Relaxed structures: Mo4GaSe8

In Mo4GaSe8, every Ga atom was replaced by Al or Fe. Each began in the structure of Mo4GaSe8, and the atoms and the lattice relaxed within its symmetry.

Mo4GaSe8 (F-43m), spin-polarized, relaxed in PBE (VASP):
{"group": "F-43m", "cell": {"a": 10.288}, "sites": [["Ga", "4a", 0, 0, 0], ["Mo", "16e", 0.0998, 0.0998, 0.5998], ["Se", "16e", 0.1355, 0.1355, 0.3645], ["Se", "16e", 0.1374, 0.1374, 0.8626]]}

Mo4AlSe8 (F-43m), spin-polarized, relaxed in PBE (VASP):
{"group": "F-43m", "cell": {"a": 10.279}, "sites": [["Al", "4a", 0, 0, 0], ["Mo", "16e", 0.0998, 0.0998, 0.5998], ["Se", "16e", 0.1356, 0.1356, 0.3644], ["Se", "16e", 0.1362, 0.1362, 0.8638]]}
